Relaxed structures: Ga3AlN4

A uniaxial stress strained Ga3AlN4 along [001]. Positive strain is tensile. Indices refer to the conventional cell of the ordered crystal (Cm). On the hexagonal axes of the simpler crystal in which Al and Ga aren't told apart, [001] is of the type <10-10>. The atoms and the rest of the lattice relaxed, so that the only stress is the imposed one.

Ga3AlN4 (Cm), -2.4% uniaxial strain along [001], relaxed in PBEsol (VASP):
{"group": "Cm", "cell": {"a": 11.621, "b": 3.191, "c": 5.345, "beta": 117.35}, "sites": [["Al", "2a", 0.2491, 0.5, 0.4167], ["Ga", "2a", 0.0013, 0, 0.3345], ["Ga", "2a", 0.2501, 0, 0.9183], ["Ga", "2a", 0.4991, 0, 0.8301], ["N", "2a", 0.1879, 0.5, 0.0238], ["N", "2a", 0.1908, 0, 0.5148], ["N", "2a", 0.4334, 0.5, 0.6028], ["N", "2a", 0.4382, 0, 0.1091]]}

Ga3AlN4 (Cm), -1.2% uniaxial strain along [001], relaxed in PBEsol (VASP):
{"group": "Cm", "cell": {"a": 11.636, "b": 3.177, "c": 5.411, "beta": 117.69}, "sites": [["Al", "2a", 0.2489, 0.5, 0.4161], ["Ga", "2a", 0.001, 0, 0.3346], ["Ga", "2a", 0.2498, 0, 0.9174], ["Ga", "2a", 0.4989, 0, 0.8305], ["N", "2a", 0.1882, 0.5, 0.0258], ["N", "2a", 0.191, 0, 0.5168], ["N", "2a", 0.4337, 0.5, 0.6013], ["N", "2a", 0.4384, 0, 0.1073]]}

Ga3AlN4 (Cm), +1.2% uniaxial strain along [001], relaxed in PBEsol (VASP):
{"group": "Cm", "cell": {"a": 11.663, "b": 3.153, "c": 5.542, "beta": 118.37}, "sites": [["Al", "2a", 0.2486, 0.5, 0.0821], ["Ga", "2a", 0.0004, 0, 0.6659], ["Ga", "2a", 0.2492, 0, 0.5826], ["Ga", "2a", 0.4985, 0, 0.1657], ["N", "2a", 0.1888, 0.5, 0.3481], ["N", "2a", 0.1914, 0, 0.8626], ["N", "2a", 0.4343, 0.5, 0.2698], ["N", "2a", 0.4388, 0, 0.7732]]}

Ga3AlN4 (Cm), +2.4% uniaxial strain along [001], relaxed in PBEsol (VASP):
{"group": "Cm", "cell": {"a": 11.674, "b": 3.142, "c": 5.608, "beta": 118.7}, "sites": [["Al", "2a", 0.2484, 0.5, 0.0822], ["Ga", "2a", 0, 0, 0.6652], ["Ga", "2a", 0.2489, 0, 0.5827], ["Ga", "2a", 0.4982, 0, 0.165], ["N", "2a", 0.1891, 0.5, 0.3471], ["N", "2a", 0.1917, 0, 0.8614], ["N", "2a", 0.4346, 0.5, 0.2715], ["N", "2a", 0.4391, 0, 0.7749]]}

Ga3AlN4 (Cm), +2.4% uniaxial strain along [001], other dimensions held, relaxed in PBEsol (VASP):
{"group": "Cm", "cell": {"a": 11.712, "b": 3.164, "c": 5.608, "beta": 118.6}, "sites": [["Al", "2a", 0.2516, 0, 0.5852], ["Ga", "2a", 0.0017, 0.5, 0.1687], ["Ga", "2a", 0.2511, 0.5, 0.0847], ["Ga", "2a", 0.4999, 0.5, 0.6653], ["N", "2a", 0.061, 0.5, 0.8961], ["N", "2a", 0.0654, 0, 0.4015], ["N", "2a", 0.3084, 0.5, 0.4789], ["N", "2a", 0.3109, 0, 0.9695]]}
